Relaxed structures: NaLiH2

Biaxial strain was applied to NaLiH2 in the (001) plane. Positive strain is tensile. The atoms and the rest of the lattice relaxed, so that the only stress is the imposed one.

NaLiH2 (P4/mmm), relaxed in PBE+D3(BJ) (VASP):
{"group": "P4/mmm", "cell": {"a": 3.105, "c": 4.376}, "sites": [["H", "1b", 0, 0, 0.5], ["H", "1c", 0.5, 0.5, 0], ["Li", "1d", 0.5, 0.5, 0.5], ["Na", "1a", 0, 0, 0]]}

NaLiH2 (P4/mmm), relaxed in PBE (CP2K):
{"group": "P4/mmm", "cell": {"a": 3.193, "c": 4.497}, "sites": [["H", "1b", 0, 0, 0.5], ["H", "1c", 0.5, 0.5, 0], ["Li", "1d", 0.5, 0.5, 0.5], ["Na", "1a", 0, 0, 0]]}

NaLiH2 (P4/mmm), -2% biaxial strain in the (001) plane, relaxed in PBEsol (GPAW):
{"group": "P4/mmm", "cell": {"a": 3.094, "c": 4.486}, "sites": [["H", "1b", 0, 0, 0.5], ["H", "1c", 0.5, 0.5, 0], ["Li", "1d", 0.5, 0.5, 0.5], ["Na", "1a", 0, 0, 0]]}

NaLiH2 (P4/mmm), -2% biaxial strain in the (001) plane, relaxed in PBE+D3(BJ) (VASP):
{"group": "P4/mmm", "cell": {"a": 3.043, "c": 4.407}, "sites": [["H", "1b", 0, 0, 0.5], ["H", "1c", 0.5, 0.5, 0], ["Li", "1d", 0.5, 0.5, 0.5], ["Na", "1a", 0, 0, 0]]}

NaLiH2 (P4/mmm), -2% biaxial strain in the (001) plane, relaxed in PBE (CP2K):
{"group": "P4/mmm", "cell": {"a": 3.129, "c": 4.537}, "sites": [["H", "1b", 0, 0, 0.5], ["H", "1c", 0.5, 0.5, 0], ["Li", "1d", 0.5, 0.5, 0.5], ["Na", "1a", 0, 0, 0]]}

NaLiH2 (P4/mmm), -1% biaxial strain in the (001) plane, relaxed in PBEsol (GPAW):
{"group": "P4/mmm", "cell": {"a": 3.125, "c": 4.467}, "sites": [["H", "1b", 0, 0, 0.5], ["H", "1c", 0.5, 0.5, 0], ["Li", "1d", 0.5, 0.5, 0.5], ["Na", "1a", 0, 0, 0]]}

NaLiH2 (P4/mmm), -1% biaxial strain in the (001) plane, relaxed in PBE+D3(BJ) (VASP):
{"group": "P4/mmm", "cell": {"a": 3.074, "c": 4.391}, "sites": [["H", "1b", 0, 0, 0.5], ["H", "1c", 0.5, 0.5, 0], ["Li", "1d", 0.5, 0.5, 0.5], ["Na", "1a", 0, 0, 0]]}

NaLiH2 (P4/mmm), -1% biaxial strain in the (001) plane, relaxed in PBE (CP2K):
{"group": "P4/mmm", "cell": {"a": 3.161, "c": 4.517}, "sites": [["H", "1b", 0, 0, 0.5], ["H", "1c", 0.5, 0.5, 0], ["Li", "1d", 0.5, 0.5, 0.5], ["Na", "1a", 0, 0, 0]]}

NaLiH2 (P4/mmm), +1% biaxial strain in the (001) plane, relaxed in PBEsol (GPAW):
{"group": "P4/mmm", "cell": {"a": 3.189, "c": 4.43}, "sites": [["H", "1b", 0, 0, 0.5], ["H", "1c", 0.5, 0.5, 0], ["Li", "1d", 0.5, 0.5, 0.5], ["Na", "1a", 0, 0, 0]]}

NaLiH2 (P4/mmm), +1% biaxial strain in the (001) plane, relaxed in PBE+D3(BJ) (VASP):
{"group": "P4/mmm", "cell": {"a": 3.136, "c": 4.36}, "sites": [["H", "1b", 0, 0, 0.5], ["H", "1c", 0.5, 0.5, 0], ["Li", "1d", 0.5, 0.5, 0.5], ["Na", "1a", 0, 0, 0]]}

NaLiH2 (P4/mmm), +1% biaxial strain in the (001) plane, relaxed in PBE (CP2K):
{"group": "P4/mmm", "cell": {"a": 3.225, "c": 4.477}, "sites": [["H", "1b", 0, 0, 0.5], ["H", "1c", 0.5, 0.5, 0], ["Li", "1d", 0.5, 0.5, 0.5], ["Na", "1a", 0, 0, 0]]}

NaLiH2 (P4/mmm), +2% biaxial strain in the (001) plane, relaxed in PBEsol (GPAW):
{"group": "P4/mmm", "cell": {"a": 3.22, "c": 4.411}, "sites": [["H", "1b", 0, 0, 0.5], ["H", "1c", 0.5, 0.5, 0], ["Li", "1d", 0.5, 0.5, 0.5], ["Na", "1a", 0, 0, 0]]}

NaLiH2 (P4/mmm), +2% biaxial strain in the (001) plane, relaxed in PBE+D3(BJ) (VASP):
{"group": "P4/mmm", "cell": {"a": 3.167, "c": 4.344}, "sites": [["H", "1b", 0, 0, 0.5], ["H", "1c", 0.5, 0.5, 0], ["Li", "1d", 0.5, 0.5, 0.5], ["Na", "1a", 0, 0, 0]]}

NaLiH2 (P4/mmm), +2% biaxial strain in the (001) plane, relaxed in PBE (CP2K):
{"group": "P4/mmm", "cell": {"a": 3.257, "c": 4.457}, "sites": [["H", "1b", 0, 0, 0.5], ["H", "1c", 0.5, 0.5, 0], ["Li", "1d", 0.5, 0.5, 0.5], ["Na", "1a", 0, 0, 0]]}

NaLiH2 (P4/mmm), +2% biaxial strain in the (001) plane, other dimensions held, relaxed in PBEsol (GPAW):
{"group": "P4/mmm", "cell": {"a": 3.22, "c": 4.45}, "sites": [["H", "1b", 0, 0, 0.5], ["H", "1c", 0.5, 0.5, 0], ["Li", "1d", 0.5, 0.5, 0.5], ["Na", "1a", 0, 0, 0]]}

NaLiH2 (P4/mmm), +2% biaxial strain in the (001) plane, other dimensions held, relaxed in PBE+D3(BJ) (VASP):
{"group": "P4/mmm", "cell": {"a": 3.167, "c": 4.376}, "sites": [["H", "1b", 0, 0, 0.5], ["H", "1c", 0.5, 0.5, 0], ["Li", "1d", 0.5, 0.5, 0.5], ["Na", "1a", 0, 0, 0]]}

NaLiH2 (P4/mmm), +2% biaxial strain in the (001) plane, other dimensions held, relaxed in PBE (CP2K):
{"group": "P4/mmm", "cell": {"a": 3.257, "c": 4.497}, "sites": [["H", "1b", 0, 0, 0.5], ["H", "1c", 0.5, 0.5, 0], ["Li", "1d", 0.5, 0.5, 0.5], ["Na", "1a", 0, 0, 0]]}
